Crystal record: Ca2S3O3 (C2)

Ca2S3O3 was derived from CaO3 (Aea2) by replacing 50% of the O by S in an ordered pattern.

How was it computed?
We optimised the atoms and lattice with plane-wave r2SCAN in our DFT code, keeping the symmetry. For comparison we relaxed it with the hybrid HSE06 (VASP) and PBEsol (our DFT code).

Computing times, on virtual CPUs of a shared AMD EPYC server
Method | k-points | One run
r2SCAN (our DFT code) | 4×6×6 | 57 s on 1 CPU
PBEsol (our DFT code) | 4×6×6 | 34 s on 1 CPU
r2SCAN+D3(BJ)-ATM (our DFT code) | 4×6×6 | 34 s on 1 CPU
HSE06 (VASP) | 3×4×4 | not given
One run is the wall time to compute the 8-atom cell from scratch, at fixed geometry with those k-points, plus any analysis of its bands, orbitals and charges, which differs between methods. Semilocal runs correct the energies, forces and stresses of HSE06 (VASP) for a coarse k-mesh, and a single run's time leaves them out.

An atom moved by 1.8 Å as the cell relaxed, so its bonds may not be those that it was built with. The cell's proportions changed by 54% as it relaxed. A machine-learned potential finds that this structure, once disturbed, distorts and gains at least 169 meV per atom. The formation energy's elemental references include the S8 molecule. The HSE06 k-mesh is coarse, which can put its gap about 0.05 eV off.

Where are the atoms?
The crystal is monoclinic (C2). Its primitive cell in extended XYZ format, in Å:
8
Lattice="-7.2813 -1.3348 0 -0.7339 -3.3357 2.9822 0.7339 3.3357 2.9822" pbc="T T T"
O 0 0 2.899
O -3.536 -3.07 3.528
O -3.746 1.735 3.528
S -3.641 -0.667 5.52
S -1.281 -0.631 3.932
S -6 -0.703 3.932
Ca 0 0 0.516
Ca -3.641 -0.667 2.588

What does the calculation predict?
Property | r2SCAN | HSE06 | PBEsol
Band gap (eV) | 1.15 | 1.93 | 0.97
Formation energy (eV/atom) | −1.549 | −1.461 | −1.489
Volume per atom (Å³) | 17.38 | 17.52 | 16.86
Harmonic-mean electron mass (m_e) | 0.649 | 0.736 | 0.614
Harmonic-mean hole mass (m_e) | 0.81 | 0.97 | 0.79

In r2SCAN the gap is direct; the valence edge is mainly S p and O p. Hartree-Fock in the program VASP has no result, as it failed a test of convergence. Hartree-Fock in our DFT code has no result, as its relaxation didn't settle in 14 steps.

What is known of its stability?
At 0 K, r2SCAN finds it unstable, with imaginary vibration at the zone centre (down to 89i cm⁻¹).